Relaxed structures: CaGe2O5

In CaGe2O5, a fraction x of the Ca atoms was replaced by Sr. Every composition used one cell of 16 atoms with 2 of these sites, and the atoms and the lattice relaxed.

CaGe2O5 (P-1), relaxed in PBEsol (VASP):
{"group": "P-1", "cell": {"a": 5.419, "b": 5.553, "c": 6.889, "alpha": 105.44, "beta": 101.67, "gamma": 106.9}, "sites": [["Ca", "2i", 0.3408, 0.6818, 0.2276], ["Ge", "1a", 0, 0, 0], ["Ge", "1b", 0, 0, 0.5], ["Ge", "2i", 0.311, 0.6803, 0.7409], ["O", "2i", 0.0701, 0.9279, 0.2452], ["O", "2i", 0.0743, 0.6819, 0.8829], ["O", "2i", 0.2642, 0.356, 0.5809], ["O", "2i", 0.3008, 0.8854, 0.5866], ["O", "2i", 0.3798, 0.2338, 0.0618]]}

CaGe2O5 (P-1), relaxed in LDA (SIESTA):
{"group": "P-1", "cell": {"a": 5.345, "b": 5.542, "c": 6.822, "alpha": 106.03, "beta": 100.42, "gamma": 107.6}, "sites": [["Ca", "2i", 0.3475, 0.683, 0.2178], ["Ge", "1a", 0, 0, 0], ["Ge", "1b", 0, 0, 0.5], ["Ge", "2i", 0.3102, 0.678, 0.7344], ["O", "2i", 0.0638, 0.6752, 0.8761], ["O", "2i", 0.0674, 0.9173, 0.2406], ["O", "2i", 0.2739, 0.3537, 0.5722], ["O", "2i", 0.3037, 0.8844, 0.5803], ["O", "2i", 0.3877, 0.2325, 0.0546]]}

SrCaGe4O10 (P1), relaxed in LDA (SIESTA):
16
Lattice="5.4251 -0.0317 0.0739 -1.6305 5.3273 -0.0636 -1.3429 -2.3315 6.3111" pbc="T T T"
O 1.655 0.998 0.442
O 4.322 1.365 0.786
Sr 0.509 3.115 1.33
O -1.594 4.266 1.422
Ge 2.875 1.067 1.752
O 3.05 -0.355 2.774
O 2.396 2.397 2.809
Ge -0.664 -1.146 3.176
O 0.132 0.571 3.549
O -0.579 3.403 3.657
Ge -0.428 1.904 4.573
O 3.972 -1.286 4.901
Ca 1.984 -0.137 4.953
O -1.938 1.576 5.447
O 0.821 1.86 5.852
Ge 2.429 2.949 6.305

SrGe2O5 (P-1), relaxed in PBEsol (VASP):
{"group": "P-1", "cell": {"a": 5.563, "b": 5.644, "c": 6.946, "alpha": 105.84, "beta": 101.2, "gamma": 106.75}, "sites": [["Ge", "1a", 0, 0, 0], ["Ge", "1b", 0, 0, 0.5], ["Ge", "2i", 0.3017, 0.681, 0.7303], ["O", "2i", 0.0386, 0.9106, 0.2352], ["O", "2i", 0.0776, 0.6923, 0.8789], ["O", "2i", 0.2476, 0.3577, 0.5679], ["O", "2i", 0.2916, 0.8844, 0.5785], ["O", "2i", 0.389, 0.2253, 0.0809], ["Sr", "2i", 0.347, 0.6781, 0.2197]]}

SrGe2O5 (P-1), relaxed in LDA (SIESTA):
{"group": "P-1", "cell": {"a": 5.456, "b": 5.616, "c": 6.896, "alpha": 107.49, "beta": 99.35, "gamma": 107.39}, "sites": [["Ge", "1a", 0, 0, 0], ["Ge", "1b", 0, 0, 0.5], ["Ge", "2i", 0.2996, 0.6704, 0.7117], ["O", "2i", 0.0061, 0.8776, 0.2202], ["O", "2i", 0.0678, 0.683, 0.8642], ["O", "2i", 0.2636, 0.3442, 0.5489], ["O", "2i", 0.2907, 0.8745, 0.562], ["O", "2i", 0.3951, 0.2214, 0.0873], ["Sr", "2i", 0.3534, 0.6841, 0.2013]]}
